Relaxed structures: In3AlGa2P3As3

Films of In3AlGa2P3As3 with (010) faces were cut to different thicknesses. Each has the bulk's composition, and bare surfaces. Indices refer to the conventional cell of the ordered crystal (Cm). On the hexagonal axes of the simpler crystal in which Ga and Al aren't told apart, (010) is of the type {11-20}. The in-plane lattice was held at the bulk's, and all atoms relaxed.

The (010) surface of In3AlGa2P3As3 (Cm), 6.1 Å film, relaxed in PBEsol:
12
Lattice="7.1033 0.0003 0 -2.3323 6.6472 0 0 0 17.0785" pbc="T T F"
As 1.134 6.53 6.128
P -1.067 3.41 6.435
In 3.762 2.378 6.781
Ga -0.985 5.687 6.978
P 7.027 0.18 8.539
Al -0.23 2.633 8.539
As 2.12 3.381 8.539
In 2.228 5.991 8.539
Ga -0.985 5.687 10.101
In 3.762 2.378 10.298
P -1.067 3.41 10.643
As 1.134 6.53 10.95

The (010) surface of In3AlGa2P3As3 (Cm), 12.2 Å film, relaxed in PBEsol:
24
Lattice="7.1033 0.0003 0 -2.3323 6.6472 0 0 0 23.1873" pbc="T T F"
As 1.122 6.502 6.002
P -1.031 3.382 6.58
In 3.825 2.272 6.869
Ga -0.881 5.662 7.12
In 2.38 5.888 8.261
P -0.001 0.114 8.632
Al -0.118 2.55 8.596
As 2.202 3.329 8.555
As 1.071 6.641 10.422
P -1.138 3.422 10.614
Ga -1.256 5.857 10.616
In 3.553 2.574 10.664
In 2.387 5.897 12.523
P 0.028 0.098 12.574
Ga -0.09 2.533 12.572
As 2.237 3.317 12.765
As 3.369 0.006 14.633
P -1.167 3.437 14.555
Al -1.285 5.874 14.591
In 3.546 2.564 14.926
Ga 0.285 2.339 16.067
In 2.659 5.596 16.319
P 0.135 0.058 16.607
As 2.288 3.179 17.186

The (010) surface of In3AlGa2P3As3 (Cm), 18.3 Å film, relaxed in PBEsol:
36
Lattice="7.1033 0.0003 0 -2.3323 6.6472 0 0 0 29.2961" pbc="T T F"
As 1.134 6.468 6.011
P -1.005 3.368 6.615
In 3.852 2.248 6.825
Ga -0.865 5.651 7.16
In 2.396 5.876 8.279
As 2.212 3.312 8.476
Al -0.104 2.535 8.639
P 0.014 0.097 8.69
As 1.092 6.621 10.442
In 3.585 2.556 10.551
P -1.114 3.401 10.668
Ga -1.233 5.837 10.677
In 2.407 5.882 12.549
As 2.24 3.314 12.605
P 0.045 0.082 12.655
Ga -0.067 2.519 12.65
In 3.599 2.541 14.648
P -1.108 3.396 14.648
Al -1.231 5.836 14.648
As 1.083 6.625 14.648
P 0.045 0.082 16.641
Ga -0.067 2.519 16.646
As 2.24 3.314 16.691
In 2.407 5.882 16.747
P -1.114 3.401 18.628
Ga -1.233 5.837 18.619
In 3.585 2.556 18.745
As 1.092 6.621 18.855
P 0.014 0.097 20.606
Al -0.104 2.535 20.657
As 2.212 3.312 20.82
In 2.396 5.876 21.017
Ga -0.865 5.651 22.136
In 3.852 2.248 22.471
P -1.005 3.368 22.681
As 1.134 6.468 23.285
